Relaxed structures: CaNb2O6

In CaNb2O6, a fraction x of the Nb atoms was replaced by Sb. Every composition used one cell of 9 atoms with 2 of these sites, and the atoms and the lattice relaxed.

CaNb2O6 (C2/m), relaxed in optPBE-vdW (VASP):
{"group": "C2/m", "cell": {"a": 10.079, "b": 3.838, "c": 7.287, "beta": 115.7}, "sites": [["Ca", "2a", 0, 0, 0], ["Nb", "4i", 0.1797, 0, 0.6309], ["O", "4i", 0.0185, 0, 0.6896], ["O", "4i", 0.1631, 0.5, 0.1194], ["O", "4i", 0.1994, 0.5, 0.5671]]}

CaNbSbO6 (Cm), relaxed in optPBE-vdW (VASP):
{"group": "Cm", "cell": {"a": 10.171, "b": 3.888, "c": 7.29, "beta": 117.18}, "sites": [["Ca", "2a", 0.495, 0.5, 0.9922], ["Nb", "2a", 0.3202, 0.5, 0.3769], ["O", "2a", 0.0123, 0, 0.6884], ["O", "2a", 0.17, 0.5, 0.1181], ["O", "2a", 0.2018, 0.5, 0.5619], ["O", "2a", 0.2918, 0, 0.4329], ["O", "2a", 0.3449, 0, 0.8846], ["O", "2a", 0.489, 0.5, 0.3241], ["Sb", "2a", 0.1751, 0, 0.621]]}

CaSb2O6 (C2/m), relaxed in r2SCAN (our DFT code):
{"group": "C2/m", "cell": {"a": 10.045, "b": 3.914, "c": 7.307, "beta": 118.8}, "sites": [["Ca", "2a", 0, 0, 0], ["O", "4i", 0.0087, 0, 0.6775], ["O", "4i", 0.1589, 0.5, 0.1247], ["O", "4i", 0.2028, 0.5, 0.5609], ["Sb", "4i", 0.175, 0, 0.6079]]}
